Relaxed structures: Ti3VO8

In Ti3VO8, a fraction x of the Ti atoms was replaced by Hf. Every composition used one cell of 12 atoms with 3 of these sites, and the atoms and the lattice relaxed.

Ti3VO8 (C222), spin-polarized, relaxed in LDA (SIESTA):
{"group": "C222", "cell": {"a": 5.283, "b": 9.318, "c": 5.286}, "sites": [["O", "4g", 0, 0.2093, 0], ["O", "4h", 0, 0.2938, 0.5], ["O", "8l", 0.2473, 0.462, 0.7464], ["Ti", "2a", 0, 0, 0], ["Ti", "4k", 0.25, 0.25, 0.7497], ["V", "2c", 0, 0.5, 0.5]]}

HfTi2VO8 (P2), spin-polarized, relaxed in PBEsol (VASP):
{"group": "P2", "cell": {"a": 5.376, "b": 5.388, "c": 5.567, "beta": 118.77}, "sites": [["Hf", "1d", 0.5, 0.2501, 0.5], ["O", "2e", 0.1941, 0.9912, 0.4023], ["O", "2e", 0.2136, 0.7452, 0.9218], ["O", "2e", 0.288, 0.2514, 0.0707], ["O", "2e", 0.2942, 0.5092, 0.6011], ["Ti", "1a", 0, 0.9993, 0], ["Ti", "1b", 0, 0.7479, 0.5], ["V", "1c", 0.5, 0.5084, 0]]}

Hf2TiVO8 (C222), spin-polarized, unstable to distortion according to a learned potential, relaxed in LDA (SIESTA):
{"group": "C222", "cell": {"a": 5.42, "b": 9.885, "c": 5.423}, "sites": [["Hf", "4k", 0.25, 0.25, 0.7488], ["O", "4g", 0, 0.196, 0], ["O", "4h", 0, 0.3057, 0.5], ["O", "8l", 0.2473, 0.4656, 0.7467], ["Ti", "2a", 0, 0, 0], ["V", "2c", 0, 0.5, 0.5]]}

Hf3VO8 (C222), spin-polarized, relaxed in LDA (SIESTA):
{"group": "C222", "cell": {"a": 5.483, "b": 10.133, "c": 5.494}, "sites": [["Hf", "2a", 0, 0, 0], ["Hf", "4k", 0.25, 0.25, 0.7445], ["O", "4g", 0, 0.2026, 0], ["O", "4h", 0, 0.3058, 0.5], ["O", "8l", 0.2424, 0.46, 0.7395], ["V", "2c", 0, 0.5, 0.5]]}
